Relaxed structures: Co3Au3Sn2

Hydrostatic pressure was applied to Co3Au3Sn2. The atoms and the lattice relaxed at each pressure.

Co3Au3Sn2 (R3m), spin-polarized, unstable to distortion according to a learned potential, relaxed in LAK (VASP) (doubtful):
{"group": "R3m", "cell": {"a": 4.283, "c": 28.795}, "sites": [["Au", "3a", 0, 0, 0.1329], ["Au", "3a", 0, 0, 0.618], ["Au", "3a", 0, 0, 0.7429], ["Co", "3a", 0, 0, 0.23], ["Co", "3a", 0, 0, 0.3175], ["Co", "3a", 0, 0, 0.9127], ["Sn", "3a", 0, 0, 0.028], ["Sn", "3a", 0, 0, 0.518]]}

Co3Au3Sn2 (R3m), at 2 GPa, spin-polarized, relaxed in LDA (VASP):
{"group": "R3m", "cell": {"a": 4.081, "c": 26.627}, "sites": [["Au", "3a", 0, 0, 0.2577], ["Au", "3a", 0, 0, 0.3805], ["Au", "3a", 0, 0, 0.8693], ["Co", "3a", 0, 0, 0.0823], ["Co", "3a", 0, 0, 0.6803], ["Co", "3a", 0, 0, 0.7691], ["Sn", "3a", 0, 0, 0.4834], ["Sn", "3a", 0, 0, 0.9775]]}

Co3Au3Sn2 (R3m), at 4 GPa, spin-polarized, relaxed in LDA (VASP):
{"group": "R3m", "cell": {"a": 4.071, "c": 26.404}, "sites": [["Au", "3a", 0, 0, 0.2579], ["Au", "3a", 0, 0, 0.3803], ["Au", "3a", 0, 0, 0.8695], ["Co", "3a", 0, 0, 0.0828], ["Co", "3a", 0, 0, 0.6794], ["Co", "3a", 0, 0, 0.7691], ["Sn", "3a", 0, 0, 0.4836], ["Sn", "3a", 0, 0, 0.9776]]}

Co3Au3Sn2 (R3m), at 6 GPa, spin-polarized, relaxed in LDA (VASP):
{"group": "R3m", "cell": {"a": 4.061, "c": 26.178}, "sites": [["Au", "3a", 0, 0, 0.1304], ["Au", "3a", 0, 0, 0.6199], ["Au", "3a", 0, 0, 0.7419], ["Co", "3a", 0, 0, 0.2311], ["Co", "3a", 0, 0, 0.3217], ["Co", "3a", 0, 0, 0.9167], ["Sn", "3a", 0, 0, 0.0222], ["Sn", "3a", 0, 0, 0.5162]]}

Co3Au3Sn2 (R3m), at 6 GPa, spin-polarized, relaxed in LAK (VASP) (doubtful):
{"group": "R3m", "cell": {"a": 4.224, "c": 27.674}, "sites": [["Au", "3a", 0, 0, 0.1319], ["Au", "3a", 0, 0, 0.6196], ["Au", "3a", 0, 0, 0.7422], ["Co", "3a", 0, 0, 0.2306], ["Co", "3a", 0, 0, 0.3199], ["Co", "3a", 0, 0, 0.9122], ["Sn", "3a", 0, 0, 0.027], ["Sn", "3a", 0, 0, 0.5166]]}
